Trigonal Li2CdPbBr6 from first principles

This crystal was derived from Na2CdSnBr6 (R3) by replacing Na by Li, then replacing Sn by Pb.

How was it computed?
Structure relaxed by r2SCAN in our DFT code. Also run on that structure: the hybrid HSE06 (VASP). Relaxed separately: PBEsol (our DFT code).

Computing times, on virtual CPUs of a shared AMD EPYC server
Method | k-points | One run
r2SCAN (our DFT code) | 4×4×4 | 35 s on 1 CPU
PBEsol (our DFT code) | 4×4×4 | 24 s on 1 CPU
r2SCAN+D3(BJ) (GPAW) | 4×4×4 | not given
TASK (GPAW) | 4×4×4 | not given
HISS (our DFT code) | 3×3×3 | 59 s on 1 CPU
HSE06 (VASP) | 3×3×3 | not given
One run is the wall time to compute the 10-atom cell from scratch, at fixed geometry with those k-points, plus any analysis of its bands, orbitals and charges, which differs between methods.

Spin-orbit coupling is left out of the properties listed below, though the crystal holds Pb. The formation energy's elemental references include the Br2 molecule.

Where are the atoms?
The crystal is trigonal (R3). Its primitive cell in JSON:
{"lattice_angstrom": [[-3.5394, 6.4619, 2.0435], [3.5394, 6.4619, 2.0435], [0.0, 6.4619, -4.087]], "species": ["Li", "Li", "Br", "Br", "Br", "Br", "Br", "Br", "Cd", "Pb"], "fractional": [[0.9958, 0.9958, 0.9958], [0.498, 0.498, 0.498], [0.5858, 0.8938, 0.2353], [0.8938, 0.2353, 0.5858], [0.2353, 0.5858, 0.8938], [0.3588, 0.1201, 0.721], [0.1201, 0.721, 0.3588], [0.721, 0.3588, 0.1201], [0.3039, 0.3039, 0.3039], [0.7998, 0.7998, 0.7998]]}

What is known of its stability?
At 0 K, r2SCAN finds no imaginary vibration at the zone centre.

What does the calculation predict?
Band gap (eV): r2SCAN gives 3.44, HSE06 gives 3.97, PBEsol gives 2.88
Formation energy (eV/atom): r2SCAN gives −1.415, PBEsol gives −1.251
Volume per atom (Å³): r2SCAN gives 28.04, PBEsol gives 27.00
Mean static permittivity: r2SCAN gives 14.1, PBEsol gives 13.4

In r2SCAN the gap is indirect; the valence edge is mainly Br p; the conduction edge is mainly Cd s, Pb p and Br p.